Crystal record: Zn5SnS5Se (Pm)

Zn5SnS5Se was built from Pb5SnS5Se (Pm; itself made from PbS by substitution) by replacing Pb by Zn.

Method
We optimised the atoms and lattice with plane-wave PBEsol in GPAW, keeping the symmetry. We then ran the hybrid HSE06 (VASP) on the result. For comparison we relaxed it with the machine-learned potential PET-OMat-S.

Computing times, on virtual CPUs of a shared Intel Xeon server
Method | k-points | One run
PBEsol (GPAW) | 5×9×4 | 7.4 min on 8 CPUs
r2SCAN (VASP) | 5×9×4 | not given
MS0 (VASP) | 5×9×4 | not given
HSE06 (VASP) | 3×5×2 | not given
PET-OMat-S | n/a | under 1 s on 1 CPU
One run is the wall time to compute the 12-atom cell from scratch, at fixed geometry with those k-points, plus any analysis of its bands, orbitals and charges, which differs between methods.

An atom moved by 1.2 Å as the cell relaxed, so its bonds may not be those that it was built with. The cell's proportions changed by 61% as it relaxed. The formation energy's elemental references include the S8 molecule.

Structure
data_Zn5SnS5Se
_symmetry_space_group_name_H-M 'Pm'
_symmetry_Int_Tables_number 6
_cell_length_a 6.666
_cell_length_b 3.847
_cell_length_c 10.155
_cell_angle_alpha 90
_cell_angle_beta 101.6
_cell_angle_gamma 90
loop_
_atom_site_label
_atom_site_fract_x
_atom_site_fract_y
_atom_site_fract_z
S1 0.2391 0 0.8788
S2 0.9758 0.5 0.5629
S3 0.0019 0 0.1881
S4 0.7399 0.5 0.8787
S5 0.4962 0.5 0.1859
Se1 0.4725 0 0.5502
Sn1 0.2054 0.5 0.3501
Zn1 0.9302 0 0.9515
Zn2 0.6763 0.5 0.6433
Zn3 0.6792 0 0.2185
Zn4 0.4259 0.5 0.9483
Zn5 0.1576 0 0.6438

Properties
Property | PBEsol | HSE06 | PET-OMat-S
Band gap (eV) | 1.11 | 1.81 | n/a
Formation energy (eV/atom) | −0.661 | n/a | −0.669
Volume per atom (Å³) | 21.26 | n/a | 22.46
Bulk modulus (GPa) | n/a | n/a | 50

In PBEsol the gap is indirect; the valence edge is mainly S p and Sn s.

Stability
At 0 K, PET-OMat-S finds no imaginary vibration in a supercell of 48 atoms.